Relaxed structures: Sr2HfTiO6

Biaxial strain was applied to Sr2HfTiO6 in the (001) plane. Positive strain is tensile. The atoms and the rest of the lattice relaxed, so that the only stress is the imposed one.

Sr2HfTiO6 (P4/m), unstable to distortion according to a learned potential, relaxed in PBE (VASP):
{"group": "P4/m", "cell": {"a": 5.667, "c": 4.086}, "sites": [["Hf", "1b", 0, 0, 0.5], ["O", "1a", 0, 0, 0], ["O", "1c", 0.5, 0.5, 0], ["O", "4k", 0.2205, 0.2926, 0.5], ["Sr", "2e", 0, 0.5, 0], ["Ti", "1d", 0.5, 0.5, 0.5]]}

Sr2HfTiO6 (P4/m), -1.5% biaxial strain in the (001) plane, relaxed in PBE (VASP):
{"group": "P4/m", "cell": {"a": 5.582, "c": 4.126}, "sites": [["Hf", "1b", 0, 0, 0.5], ["O", "1a", 0, 0, 0], ["O", "1c", 0.5, 0.5, 0], ["O", "4k", 0.2136, 0.3001, 0.5], ["Sr", "2e", 0, 0.5, 0], ["Ti", "1d", 0.5, 0.5, 0.5]]}

Sr2HfTiO6 (P4/m), -0.75% biaxial strain in the (001) plane, relaxed in PBE (VASP):
{"group": "P4/m", "cell": {"a": 5.625, "c": 4.105}, "sites": [["Hf", "1b", 0, 0, 0.5], ["O", "1a", 0, 0, 0], ["O", "1c", 0.5, 0.5, 0], ["O", "4k", 0.2172, 0.2963, 0.5], ["Sr", "2e", 0, 0.5, 0], ["Ti", "1d", 0.5, 0.5, 0.5]]}

Sr2HfTiO6 (P4/m), +0.75% biaxial strain in the (001) plane, relaxed in PBE (VASP):
{"group": "P4/m", "cell": {"a": 5.71, "c": 4.067}, "sites": [["Hf", "1b", 0, 0, 0.5], ["O", "1a", 0, 0, 0], ["O", "1c", 0.5, 0.5, 0], ["O", "4k", 0.2241, 0.2888, 0.5], ["Sr", "2e", 0, 0.5, 0], ["Ti", "1d", 0.5, 0.5, 0.5]]}

Sr2HfTiO6 (P4/m), +1.5% biaxial strain in the (001) plane, relaxed in PBE (VASP):
{"group": "P4/m", "cell": {"a": 5.752, "c": 4.05}, "sites": [["Hf", "1b", 0, 0, 0.5], ["O", "1a", 0, 0, 0], ["O", "1c", 0.5, 0.5, 0], ["O", "4k", 0.2272, 0.2854, 0.5], ["Sr", "2e", 0, 0.5, 0], ["Ti", "1d", 0.5, 0.5, 0.5]]}

Sr2HfTiO6 (P4/m), +1.5% biaxial strain in the (001) plane, other dimensions held, relaxed in PBE (VASP):
{"group": "P4/m", "cell": {"a": 5.752, "c": 4.086}, "sites": [["Hf", "1b", 0, 0, 0.5], ["O", "1a", 0, 0, 0], ["O", "1c", 0.5, 0.5, 0], ["O", "4k", 0.2265, 0.2861, 0.5], ["Sr", "2e", 0, 0.5, 0], ["Ti", "1d", 0.5, 0.5, 0.5]]}
